Crystal record: PbGeSi2O8 (Immm)

This crystal was modelled from SnGeSi2O8 (Immm; itself made from SiO2 by substitution) by replacing Sn by Pb.

We optimised the atoms and lattice with plane-wave r2SCAN in our DFT code, keeping the symmetry. For comparison we relaxed it with PBEsol (our DFT code).

Computing times, on virtual CPUs of a shared AMD EPYC server
Method | k-points | One run
r2SCAN (our DFT code) | 6×6×6 | 39 s on 1 CPU
r2SCAN (VASP) | 6×6×6 | not given
PBEsol (our DFT code) | 6×6×6 | 28 s on 1 CPU
HSE06 (our DFT code) | 4×4×4 | 68 s on 1 CPU
HSE06+BSE (VASP) | 7×7×7 | not given
One run is the wall time to compute the 12-atom cell from scratch, at fixed geometry with those k-points, plus any analysis of its bands, orbitals and charges, which differs between methods. The time of a method with +BSE in its name includes its semilocal bands and screening, but not the run whose gap it borrows.

Spin-orbit coupling is left out of the properties listed below, though the crystal holds Pb. For the thermal conductivity, force constants were fitted to randomly displaced supercells, with k-meshes of their own, for the phonons' Boltzmann equation with three-phonon, four-phonon and isotope scattering. The crystal is perfect, ordered and at its 0 K volume, and conduction and scattering by electrons are left out. With PBEsol, half of about 90 measured crystals came within a fifth and nine in ten within a factor of 1.7, not counting the softest and most anharmonic, for which no value is given. Heat that tunnels between modes is added, by Wigner's formula. Where vibrations are sensitive to thermal motion, as here, PBEsol has typically come out a sixth too low. A random alloy can conduct several times less than an ordered one, and tens of times less if its masses differ widely.

Property | r2SCAN | PBEsol
Band gap (eV) | 2.23 | 1.45
Formation energy (eV/atom) | −1.952 | −1.878
Volume per atom (Å³) | 9.63 | 9.72
Mean lattice thermal conductivity at 300 K (W/(m K)) | n/a | 7.2

In r2SCAN the gap is direct; the valence edge is mainly O p. The hybrid HSE06 in our DFT code disagrees on the band gap, giving 3.39 eV. Excitons were added by the Bethe-Salpeter equation (HSE06+BSE, in VASP), on r2SCAN bands moved rigidly to the gap of HSE06. The equation's k-mesh and limited bands can put its refractive index 5% off, or 10% near the absorption edge. HSE06's gap is often 1 to 3 eV too narrow in a wide-gap crystal, and about 1 eV in a thin film, which puts the excitons too low by as much, and an index up to 15% too high. In HSE06+BSE, the mean refractive index at 589 nm is 2.04.

At 0 K, r2SCAN finds no imaginary vibration at the zone centre, though the machine-learned potential PET-OMat-S finds it unstable, with imaginary vibration at the zone centre (down to 29i cm⁻¹).

The crystal is orthorhombic (Immm). Its primitive cell in extended XYZ format, in Å:
12
Lattice="-2.9126 3.2089 3.0909 2.9126 -3.2089 3.0909 2.9126 3.2089 -3.0909" pbc="T T T"
O 0 4.365 0
O 1.313 0 1.317
O 0 2.053 0
O -1.6 3.209 1.774
O 0 1.114 3.091
O 4.512 0 1.317
O 2.913 2.095 0
O 1.6 3.209 1.774
Si 1.422 0 3.091
Si 1.491 3.209 0
Ge 0 0 0
Pb 2.913 0 0